Relaxed structures: InSbSTe2

In InSbSTe2, one Te atom in 14 (6-fold site) was replaced by P, As or Bi. All runs used one cell of 35 atoms, in which the atoms and the lattice relaxed.

InSbSTe2 (R3m), relaxed in PBE+D3(BJ):
{"group": "R3m", "cell": {"a": 4.192, "c": 27.658}, "sites": [["In", "3a", 0, 0, 0.5971], ["S", "3a", 0, 0, 0.7853], ["Sb", "3a", 0, 0, 0.4067], ["Te", "3a", 0, 0, 0.002], ["Te", "3a", 0, 0, 0.2089]]}

InSbSTe2 (R3m), relaxed in r2SCAN+D4:
{"group": "R3m", "cell": {"a": 4.18, "c": 29.123}, "sites": [["In", "3a", 0, 0, 0.5998], ["S", "3a", 0, 0, 0.7798], ["Sb", "3a", 0, 0, 0.4039], ["Te", "3a", 0, 0, 0.0016], ["Te", "3a", 0, 0, 0.2148]]}

P substituting for Te (6-fold site) in InSbSTe2 (R3m), 1 in 14, relaxed in PBE+D3(BJ):
{"group": "R3", "cell": {"a": 11.102, "c": 27.109}, "sites": [["In", "3a", 0, 0, 0.5903], ["In", "9b", 0.0601, 0.2439, 0.2624], ["In", "9b", 0.1567, 0.7103, 0.6041], ["P", "3a", 0, 0, 0.9992], ["S", "3a", 0, 0, 0.7895], ["S", "9b", 0.026, 0.2499, 0.4513], ["S", "9b", 0.1568, 0.7094, 0.7829], ["Sb", "3a", 0, 0, 0.4098], ["Sb", "9b", 0.0407, 0.215, 0.0672], ["Sb", "9b", 0.1612, 0.7363, 0.409], ["Te", "3a", 0, 0, 0.2088], ["Te", "9b", 0.0488, 0.2293, 0.668], ["Te", "9b", 0.0507, 0.2419, 0.8773], ["Te", "9b", 0.1234, 0.6965, 0.2075], ["Te", "9b", 0.1444, 0.7039, 0.0044]]}

P substituting for Te (6-fold site) in InSbSTe2 (R3m), 1 in 14, relaxed in r2SCAN+D4 (doubtful: the cells may differ in a second way, such as a distortion that only some of them made, so their differences needn't come from the stated change):
{"group": "R3", "cell": {"a": 11.247, "c": 28.617}, "sites": [["In", "3a", 0, 0, 0.5958], ["In", "9b", 0.0636, 0.2406, 0.2658], ["In", "9b", 0.1664, 0.7158, 0.6034], ["P", "3a", 0, 0, 0.9942], ["S", "3a", 0, 0, 0.7848], ["S", "9b", 0.0134, 0.2685, 0.4466], ["S", "9b", 0.1587, 0.6987, 0.776], ["Sb", "3a", 0, 0, 0.3992], ["Sb", "9b", 0.0299, 0.2027, 0.0651], ["Sb", "9b", 0.1883, 0.7629, 0.4076], ["Te", "3a", 0, 0, 0.2139], ["Te", "9b", 0.0519, 0.2292, 0.667], ["Te", "9b", 0.0582, 0.2512, 0.8838], ["Te", "9b", 0.1239, 0.6944, 0.216], ["Te", "9b", 0.1425, 0.6946, 0.0062]]}

As substituting for Te (6-fold site) in InSbSTe2 (R3m), 1 in 14, relaxed in PBE+D3(BJ):
{"group": "R3", "cell": {"a": 11.115, "c": 27.154}, "sites": [["As", "3a", 0, 0, 0.9974], ["In", "3a", 0, 0, 0.593], ["In", "9b", 0.0575, 0.2429, 0.2636], ["In", "9b", 0.1521, 0.7117, 0.6006], ["S", "3a", 0, 0, 0.7888], ["S", "9b", 0.0308, 0.2493, 0.4515], ["S", "9b", 0.1556, 0.7096, 0.7845], ["Sb", "3a", 0, 0, 0.4088], ["Sb", "9b", 0.0415, 0.2168, 0.0691], ["Sb", "9b", 0.159, 0.7336, 0.4087], ["Te", "3a", 0, 0, 0.2099], ["Te", "9b", 0.048, 0.2314, 0.6684], ["Te", "9b", 0.0509, 0.2433, 0.876], ["Te", "9b", 0.13, 0.7022, 0.2073], ["Te", "9b", 0.1442, 0.7066, 0.0044]]}

As substituting for Te (6-fold site) in InSbSTe2 (R3m), 1 in 14, relaxed in r2SCAN+D4 (doubtful: the cells may differ in a second way, such as a distortion that only some of them made, so their differences needn't come from the stated change):
{"group": "R3", "cell": {"a": 11.242, "c": 28.962}, "sites": [["As", "3a", 0, 0, 0.992], ["In", "3a", 0, 0, 0.5989], ["In", "9b", 0.0604, 0.2395, 0.2682], ["In", "9b", 0.1638, 0.7164, 0.5995], ["S", "3a", 0, 0, 0.7827], ["S", "9b", 0.0167, 0.2706, 0.446], ["S", "9b", 0.1579, 0.6976, 0.7776], ["Sb", "3a", 0, 0, 0.3973], ["Sb", "9b", 0.0291, 0.2029, 0.0669], ["Sb", "9b", 0.1865, 0.7609, 0.4065], ["Te", "3a", 0, 0, 0.2163], ["Te", "9b", 0.0504, 0.2313, 0.6672], ["Te", "9b", 0.0584, 0.2537, 0.8824], ["Te", "9b", 0.1294, 0.6997, 0.2171], ["Te", "9b", 0.1442, 0.6995, 0.0062]]}

Bi substituting for Te (6-fold site) in InSbSTe2 (R3m), 1 in 14, relaxed in PBE+D3(BJ):
{"group": "R3", "cell": {"a": 11.16, "c": 27.379}, "sites": [["Bi", "3a", 0, 0, 0.0064], ["In", "3a", 0, 0, 0.4011], ["In", "9b", 0.0468, 0.8078, 0.0746], ["In", "9b", 0.1449, 0.4257, 0.4001], ["S", "3a", 0, 0, 0.2138], ["S", "9b", 0.0431, 0.8196, 0.8787], ["S", "9b", 0.1285, 0.4194, 0.2152], ["Sb", "3a", 0, 0, 0.5946], ["Sb", "9b", 0.0629, 0.8229, 0.2593], ["Sb", "9b", 0.1561, 0.4465, 0.592], ["Te", "3a", 0, 0, 0.7869], ["Te", "9b", 0.044, 0.8091, 0.6623], ["Te", "9b", 0.0489, 0.8128, 0.4593], ["Te", "9b", 0.1368, 0.4198, 0.7934], ["Te", "9b", 0.1446, 0.4312, 0.9973]]}

Bi substituting for Te (6-fold site) in InSbSTe2 (R3m), 1 in 14, relaxed in r2SCAN+D4 (doubtful: it relaxed to a cell whose proportions differ from the given one's by over 8%):
{"group": "R3", "cell": {"a": 11.233, "c": 30.038}, "sites": [["Bi", "3a", 0, 0, 0.9873], ["In", "3a", 0, 0, 0.6068], ["In", "9b", 0.0552, 0.2383, 0.2722], ["In", "9b", 0.1569, 0.7158, 0.5893], ["S", "3a", 0, 0, 0.7774], ["S", "9b", 0.0232, 0.275, 0.4445], ["S", "9b", 0.1554, 0.6954, 0.7824], ["Sb", "3a", 0, 0, 0.3921], ["Sb", "9b", 0.028, 0.2019, 0.073], ["Sb", "9b", 0.185, 0.7584, 0.4032], ["Te", "3a", 0, 0, 0.2218], ["Te", "9b", 0.0501, 0.2363, 0.6683], ["Te", "9b", 0.0574, 0.261, 0.8792], ["Te", "9b", 0.1442, 0.7116, 0.2202], ["Te", "9b", 0.1454, 0.7071, 0.0059]]}
